Crystal record: BaSr2V6O15 (C2)

The starting structure is that of BaTi2O5 (C2), with Ti replaced by V, and the Ba on one of its sites replaced by Sr.

Method
VASP relaxed the atoms and the lattice in PBE+U, with PBE PAW potentials (O, V_pv, Sr_sv, Ba_sv_GW), a 520 eV cutoff, Gaussian smearing of 0.05 eV, U = 3.25 eV on V d and 6×6×3 k-points along the computed cell's own vectors. r2SCAN was run once at that geometry, with no U, from the same starting spins. The spins are collinear and spin–orbit coupling is left out, so no moment has an orbital part. An atom's moment is the part within a sphere round it, so the atoms' moments needn't add up to the cell's. In a test, such moments on V to Ni lay typically 0.2 to 0.4 μB from measured ordered moments. In a test, a search of spin orders like the one below ended with antiparallel spins for three in four known antiferromagnets, and with parallel ones for seven in eight ferromagnets.

Computing times, on virtual CPUs of a shared Intel Xeon server
Method | k-points | Work | Runs | Total CPU time
PBE+U (VASP) | 6×6×3 | 1 cell of 24 atoms, relaxed | 7 | 12 h
r2SCAN (VASP) | 6×6×3 | 1 cell of 24 atoms, fixed geometry | 1 | 5.5 h
A total includes any relaxation, mostly from another method's geometry, and further runs for band edges, spin states, other properties or references, whose cells and meshes can differ.

The PBE+U formation energy is against the pure elements, each relaxed by the same method but with no U on V. It includes the fitted corrections of Wang et al. (2021) that the Materials Project uses: −0.687 eV for each O and −1.700 eV for each V. In a test on known compounds, such values lay typically 0.05 eV per atom from measured enthalpies, and over 0.18 in one case of ten. It doesn't show whether the crystal is stable against other compounds.

Structure
The crystal is monoclinic (C2). Its 24-atom cell in fractional coordinates:
a, b, c = 3.918, 8.504, 9.54 Å; α, β, γ = 101.81°, 90°, 103.32°
O 0.217 0.417 0.893
O 0.7507 0.4754 0.3991
O 0.3346 0.6462 0.3325
O 0.1677 0.3063 0.1779
O 0.019 0 0
O 0.6884 0.3538 0.6675
O 0.8614 0.6937 0.8221
O 0.8 0.583 0.107
O 0.5509 0.0691 0.2029
O 0.9575 0.8864 0.2963
O 0.4818 0.9309 0.7971
O 0.1174 0.2158 0.4179
O 0.2753 0.5246 0.6009
O 0.9016 0.7842 0.5821
O 0.0711 0.1136 0.7037
V 0.0072 0.0802 0.2082
V 0.1819 0.3408 0.7131
V 0.8411 0.6592 0.2869
V 0.2233 0.4176 0.3747
V 0.927 0.9198 0.7918
V 0.8057 0.5824 0.6253
Sr 0.3704 0.7404 0.9989
Sr 0.63 0.2596 0.0011
Ba 0.5043 0 0.5

Spin moments in μB, in the same order of atoms:
PBE+U: 0.07 0.00 0.01 −0.01 0.00 −0.01 0.01 −0.07 −0.06 0.00 0.06 0.05 0.00 −0.05 0.00 1.00 −1.01 1.01 −0.99 −1.00 0.99 0.00 0.00 0.00
r2SCAN: −0.08 0.00 −0.02 0.02 0.00 0.02 −0.02 0.07 0.06 0.00 −0.06 −0.06 0.00 0.06 0.00 −0.98 0.94 −0.94 0.95 0.97 −0.95 0.00 0.00 0.00

Results
Net spin moment of the 24-atom cell: PBE+U gives 0.00 μB, r2SCAN gives 0.02 μB
Formation energy: PBE+U gives −2.751 eV/atom
Volume: PBE+U gives 12.60 Å³ per atom

In PBE+U the state given has antiparallel spins that cancel, and a gap at the computed k-points. Its spins started with sizes of 3 μB on V. The crystal was first relaxed from a start with parallel spins, and two other patterns of signs were then tried at that geometry. The lower lay 5 meV per atom of V below the first state, so it was relaxed in its turn and is the one given. The first had parallel spins, with a net moment of 6.00 μB for this cell. So small a difference leaves the true order open. The relaxation kept the symmetry of the atoms and their starting spins. Any distortions of under 0.02 Å were then averaged out.